Relaxed structures: BaWO4

In BaWO4, one W atom in 4 was replaced by Ce, Gd or Er. All runs used one cell of 24 atoms, in which the atoms and the lattice relaxed.

Ce substituting for W in BaWO4 (I41/a), 1 in 4, spin-polarized, relaxed in PBEsol:
24
Lattice="-2.8558 -2.8521 -6.1603 2.8558 2.8521 -6.1603 5.7153 -5.708 0" pbc="T T T"
O 4.415 -4.872 -10.256
O 1.6 -0.791 -10.22
Ba 5.714 -2.855 -9.185
W 2.857 -0.001 -9.22
O 3.711 -7.259 -8.269
O 2.006 -4.155 -8.269
O 3.64 -1.254 -8.212
O 2.074 1.252 -8.212
O 4.799 -4.497 -7.203
O 0.712 -1.265 -7.122
W 0.081 -5.722 -6.16
W 5.636 -5.692 -6.16
Ba -2.783 -2.888 -6.161
Ba 2.785 -2.819 -6.161
O 4.553 -0.866 -5.174
O 1.16 0.864 -5.174
O 4.397 -6.474 -5.143
O 1.32 -4.941 -5.143
O 4.158 -3.69 -4.096
O 1.257 -2.063 -4.06
Ce 5.714 -2.855 -3.101
Ba 2.857 -0.001 -3.141
O 3.774 -4.065 -1.043
O 2.146 -1.589 -0.961

Ce substituting for W in BaWO4 (I41/a), 1 in 4, spin-polarized, relaxed in r2SCAN:
24
Lattice="-2.8744 -2.8729 -6.2341 2.8744 2.8729 -6.2341 5.7578 -5.7548 0" pbc="T T T"
O 4.465 -4.951 -10.344
O 1.625 -0.79 -10.334
Ba 5.756 -2.88 -9.288
W 2.877 -0.002 -9.331
O 3.704 -7.338 -8.399
O 2.058 -4.167 -8.399
O 3.657 -1.251 -8.322
O 2.096 1.246 -8.322
O 4.845 -4.545 -7.272
O 0.689 -1.279 -7.198
W 0.087 -5.759 -6.235
W 5.675 -5.746 -6.235
Ba -2.796 -2.923 -6.234
Ba 2.801 -2.828 -6.234
O 4.592 -0.851 -5.255
O 1.162 0.847 -5.255
O 4.43 -6.509 -5.218
O 1.332 -4.996 -5.218
O 4.171 -3.681 -4.11
O 1.253 -2.087 -4.1
Ba 2.877 -0.002 -3.187
Ce 5.756 -2.88 -3.128
O 3.791 -4.087 -1.037
O 2.19 -1.598 -0.963

Ce substituting for W in BaWO4 (I41/a), 1 in 4, spin-polarized, relaxed in HSE06:
24
Lattice="-2.8766 -2.8772 -6.2746 2.8766 2.8772 -6.2746 5.7634 -5.7646 0" pbc="T T T"
O 4.459 -4.977 -10.381
O 1.62 -0.767 -10.389
Ba 5.761 -2.885 -9.357
W 2.879 -0.003 -9.393
O 3.686 -7.341 -8.481
O 2.082 -4.183 -8.481
O 3.636 -1.26 -8.391
O 2.123 1.255 -8.391
O 4.89 -4.537 -7.298
O 0.682 -1.284 -7.232
W 0.074 -5.769 -6.276
W 5.694 -5.755 -6.276
Ba -2.799 -2.924 -6.275
Ba 2.805 -2.835 -6.275
O 4.436 -6.498 -5.274
O 1.333 -5.026 -5.274
O 4.574 -0.827 -5.3
O 1.184 0.822 -5.3
O 4.186 -3.67 -4.106
O 1.262 -2.115 -4.115
Ba 2.879 -0.003 -3.199
Ce 5.761 -2.885 -3.148
O 3.755 -4.109 -1.023
O 2.199 -1.598 -0.957

Gd substituting for W in BaWO4 (I41/a), 1 in 4, spin-polarized, relaxed in PBEsol:
24
Lattice="-2.5887 -2.8806 -6.2655 2.5887 2.8806 -6.2655 5.5109 -6.0975 0" pbc="T T T"
O 4.068 -5.163 -10.406
O 1.434 -0.821 -10.37
W 2.672 -0.084 -9.32
Gd 2.839 -6.013 -8.911
O 3.464 -1.415 -8.405
O 1.88 1.247 -8.405
O 4.181 -7.469 -7.901
O 1.497 -4.558 -7.901
O 4.464 -4.836 -7.352
O 0.85 -1.372 -7.408
W 5.284 -6.242 -6.514
W 0.394 -5.785 -6.514
Ba 2.837 -2.948 -6.175
Ba 2.507 2.78 -6.175
O 4.244 -0.739 -5.547
O 1.1 0.571 -5.547
O 4.241 -6.942 -5.263
O 1.437 -5.085 -5.263
O 4.199 -3.983 -4.141
O 1.322 -2.228 -4.104
Ba 2.672 -0.084 -3.284
Ba 2.839 -6.013 -3.237
O 3.802 -4.31 -1.087
O 1.906 -1.677 -1.143

Gd substituting for W in BaWO4 (I41/a), 1 in 4, spin-polarized, relaxed in r2SCAN:
24
Lattice="-2.6131 -2.9053 -6.3495 2.6131 2.9053 -6.3495 5.5508 -6.1387 0" pbc="T T T"
O 4.085 -5.214 -10.549
O 1.445 -0.814 -10.515
W 2.694 -0.082 -9.48
Gd 2.856 -6.057 -9.025
O 3.46 -1.408 -8.547
O 1.929 1.244 -8.547
O 4.207 -7.539 -7.983
O 1.506 -4.575 -7.983
O 0.8 -1.393 -7.502
O 4.516 -4.889 -7.432
W 5.311 -6.293 -6.581
W 0.402 -5.821 -6.581
Ba 2.875 -2.948 -6.254
Ba 2.513 2.784 -6.254
O 4.283 -0.704 -5.637
O 1.105 0.54 -5.637
O 4.264 -6.985 -5.335
O 1.449 -5.128 -5.335
O 4.241 -3.994 -4.199
O 1.331 -2.256 -4.166
Ba 2.856 -6.057 -3.278
Ba 2.694 -0.082 -3.336
O 1.976 -1.676 -1.152
O 3.81 -4.319 -1.082

Gd substituting for W in BaWO4 (I41/a), 1 in 4, spin-polarized, relaxed in HSE06:
24
Lattice="-2.612 -2.897 -6.3833 2.612 2.897 -6.3833 5.5972 -6.165 0" pbc="T T T"
O 4.121 -5.271 -10.597
O 1.451 -0.814 -10.569
W 2.705 -0.093 -9.542
Gd 2.892 -6.072 -9.054
O 3.45 -1.419 -8.613
O 1.961 1.234 -8.613
O 4.266 -7.563 -8.01
O 1.518 -4.581 -8.01
O 4.559 -4.912 -7.465
O 0.765 -1.401 -7.534
W 5.343 -6.313 -6.617
W 0.441 -5.832 -6.617
Ba 2.904 -2.961 -6.272
Ba 2.507 2.776 -6.272
O 4.316 -0.72 -5.689
O 1.095 0.534 -5.689
O 4.295 -6.985 -5.372
O 1.489 -5.16 -5.372
O 4.275 -3.976 -4.214
O 1.348 -2.268 -4.186
Ba 2.892 -6.072 -3.318
Ba 2.705 -0.093 -3.34
O 2.033 -1.681 -1.151
O 3.837 -4.335 -1.082

Er substituting for W in BaWO4 (I41/a), 1 in 4, spin-polarized, relaxed in PBEsol:
24
Lattice="-2.5995 -2.8907 -6.1458 2.5995 2.8907 -6.1458 5.5212 -6.1035 0" pbc="T T T"
O 1.469 -0.858 -10.192
O 4.038 -5.231 -10.101
W 2.68 -0.081 -9.143
Er 2.841 -6.023 -8.629
O 3.542 -1.368 -8.225
O 1.819 1.207 -8.225
O 3.999 -7.541 -7.93
O 1.684 -4.505 -7.93
O 4.482 -4.943 -7.288
O 0.898 -1.425 -7.201
W 0.308 -5.749 -6.395
W -0.147 -0.194 -6.395
Ba 8.007 -3.316 -6.076
Ba 2.874 -2.948 -6.076
O 4.331 -0.812 -5.367
O 1.029 0.651 -5.367
O 4.257 -7.014 -5.211
O 1.426 -5.032 -5.211
O 4.244 -3.924 -3.955
O 1.291 -2.194 -4.046
Ba 2.841 -6.023 -3.167
Ba 2.68 -0.081 -3.17
O 3.799 -4.213 -1.142
O 1.862 -1.626 -1.055

Er substituting for W in BaWO4 (I41/a), 1 in 4, spin-polarized, relaxed in HSE06:
24
Lattice="-2.7436 -2.9323 -6.3164 2.7436 2.9323 -6.3164 5.6485 -6.0305 0" pbc="T T T"
O 1.53 -0.804 -10.458
O 4.262 -5.22 -10.436
W 2.784 -0.041 -9.455
Er 2.865 -5.989 -8.832
O 3.575 -1.307 -8.485
O 1.993 1.224 -8.485
O 3.824 -7.669 -8.315
O 1.905 -4.309 -8.315
O 4.669 -4.953 -7.502
O 0.777 -1.393 -7.292
W 5.54 -6.143 -6.448
W 0.189 -5.835 -6.448
Ba 2.82 -2.894 -6.31
Ba 2.748 2.811 -6.31
O 4.496 -0.843 -5.47
O 1.072 0.761 -5.47
O 4.339 -6.852 -5.355
O 1.39 -5.126 -5.355
O 4.211 -3.826 -4.12
O 1.294 -2.211 -4.142
Ba 2.865 -5.989 -3.206
Ba 2.784 -0.041 -3.222
O 3.804 -4.093 -1.186
O 2.048 -1.622 -0.976
